Crystal record: GaBN2 (Amm2)

This crystal was built from BN (P-6m2) by replacing 50% of the B by Ga in an ordered pattern.

VASP relaxed the cell in r2SCAN+rVV10, with PBE PAW potentials (B, N, Ga_d), a 520 eV cutoff, Gaussian smearing of 0.02 eV. That geometry also served for the hybrid HSE06 (VASP). A copy was also relaxed with rev-vdW-DF2 (VASP).

Computing times, on virtual CPUs of a shared Intel Xeon server
Method | k-points | One run
r2SCAN+rVV10 (VASP) | 7×7×4 | 4.4 min on 2 CPUs
rev-vdW-DF2 (VASP) | 7×7×4 | 3.7 min on 1 CPU
LAK (VASP) | 7×7×4 | 7.8 min on 1 CPU
DD-PBE0 (VASP) | 4×4×2 | 3.6 min on 12 CPUs
HSE06 (VASP) | 4×4×3 | 4.5 min on 16 CPUs
RPA@r2SCAN (VASP) | n/a | 66 min on 16 CPUs
One run is the wall time to compute the 12-atom cell from scratch, at fixed geometry with those k-points, plus any analysis of its bands, orbitals and charges, which differs between methods. One run of DD-PBE0 (VASP) leaves out the run for its permittivity. Semilocal runs correct the energies, forces and stresses of HSE06 (VASP) for a coarse k-mesh, and a single run's time leaves them out. The RPA's time for a cell covers about twenty starts of its program, on the primitive cell and several k-meshes, which count as one run.

A machine-learned potential finds that this structure, once disturbed, distorts and gains at least 92 meV per atom. The HSE06 k-mesh is coarse, which can put its gap about 0.05 eV off.

The crystal is orthorhombic (Amm2). Its primitive cell in extended XYZ format, in Å:
12
Lattice="-0.0017 -4.9311 0 -4.273 -2.467 0 0 0 -6.24" pbc="T T T"
Ga -0.088 -4.972 0
Ga -2.929 -4.986 0
Ga -2.754 -3.233 -3.12
B -1.497 -2.508 0
B -4.206 -5.701 -3.12
B -1.344 -0.79 -3.12
N -0.156 -4.756 -3.12
N -1.112 -2.286 -3.12
N -2.775 -5.153 -3.12
N -2.724 -1.816 0
N -0.277 -1.803 0
N -1.512 -3.916 0

Property | Method and value
Band gap (eV) | r2SCAN+rVV10 gives 3.18, HSE06 gives 3.92, rev-vdW-DF2 gives 2.71
Formation energy (eV/atom) | r2SCAN+rVV10 gives −0.699, rev-vdW-DF2 gives −0.615
Volume per atom (Å³) | r2SCAN+rVV10 gives 10.95, rev-vdW-DF2 gives 11.25
Harmonic-mean electron mass (m_e) | r2SCAN+rVV10 gives 0.550, HSE06 gives 0.536, rev-vdW-DF2 gives 0.560

In r2SCAN+rVV10 the gap is nearly direct in this ordered cell; the valence edge is mainly N p; the conduction edge is mainly B p.

At 0 K, r2SCAN+rVV10 finds a vibration that is very soft or unstable. The RPA's numerical error is about 5 meV per atom in a crystal with a clear gap and 15 in one without, or at times three times that, so it doesn't resolve smaller differences. In RPA@r2SCAN (VASP), at the r2SCAN+rVV10 geometry, this crystal's formation energy from the elements is −0.579 eV/atom.